Relaxed structures: CdZn3O4

One point defect at a time was put into CdZn3O4: O vacancy (site 3 of 4); Zn-on-Cd antisite. The perfect cell has 32 atoms. Its lattice was held, and the atoms relaxed.

CdZn3O4 (P3m1), relaxed in LDA (Quantum ESPRESSO):
{"group": "P3m1", "cell": {"a": 3.247, "c": 10.783}, "sites": [["Cd", "1a", 0, 0, 0.2425], ["O", "1a", 0, 0, 0.0412], ["O", "1a", 0, 0, 0.569], ["O", "1b", "1/3", "2/3", 0.335], ["O", "1b", "1/3", "2/3", 0.8053], ["Zn", "1a", 0, 0, 0.7489], ["Zn", "1b", "1/3", "2/3", 0.5128], ["Zn", "1b", "1/3", "2/3", 0.9852]]}

A neutral O vacancy (site 3 of 4) in CdZn3O4 (P3m1), 32-atom cell, relaxed in LDA (Quantum ESPRESSO):
{"group": "P3m1", "cell": {"a": 6.495, "c": 10.783}, "sites": [["Cd", "1b", "1/3", "2/3", 0.762], ["Cd", "3d", 0.2848, 0.1424, 0.7464], ["O", "1a", 0, 0, 0.1986], ["O", "1b", "1/3", "2/3", 0.434], ["O", "1b", "1/3", "2/3", 0.9625], ["O", "3d", 0.3324, 0.1662, 0.9562], ["O", "3d", 0.3344, 0.1672, 0.4349], ["O", "3d", 0.5001, 0.0001, 0.1955], ["O", "3d", 0.5048, 0.0096, 0.6734], ["Zn", "1a", 0, 0, 0.0135], ["Zn", "1a", 0, 0, 0.4694], ["Zn", "1b", "1/3", "2/3", 0.2507], ["Zn", "3d", 0.0024, 0.5012, 0.4945], ["Zn", "3d", 0.3366, 0.1683, 0.2496], ["Zn", "3d", 0.5023, 0.0046, 0.011]]}

A neutral Zn-on-Cd antisite in CdZn3O4 (P3m1), 32-atom cell, relaxed in LDA (Quantum ESPRESSO):
{"group": "P3m1", "cell": {"a": 6.495, "c": 10.783}, "sites": [["Cd", "3d", 0, 0.5, 0.7574], ["O", "1a", 0, 0, 0.4323], ["O", "1a", 0, 0, 0.9367], ["O", "1c", "2/3", "1/3", 0.1978], ["O", "1c", "2/3", "1/3", 0.6642], ["O", "3d", 0.0036, 0.5018, 0.4332], ["O", "3d", 0.1559, 0.3117, 0.6734], ["O", "3d", 0.1657, 0.3313, 0.1915], ["O", "3d", 0.5005, 0.0011, 0.9589], ["Zn", "1a", 0, 0, 0.2521], ["Zn", "1a", 0, 0, 0.7485], ["Zn", "1c", "2/3", "1/3", 0.0168], ["Zn", "1c", "2/3", "1/3", 0.4861], ["Zn", "3d", 0.003, 0.5015, 0.2514], ["Zn", "3d", 0.1634, 0.3269, 0.0097], ["Zn", "3d", 0.1655, 0.3309, 0.493]]}
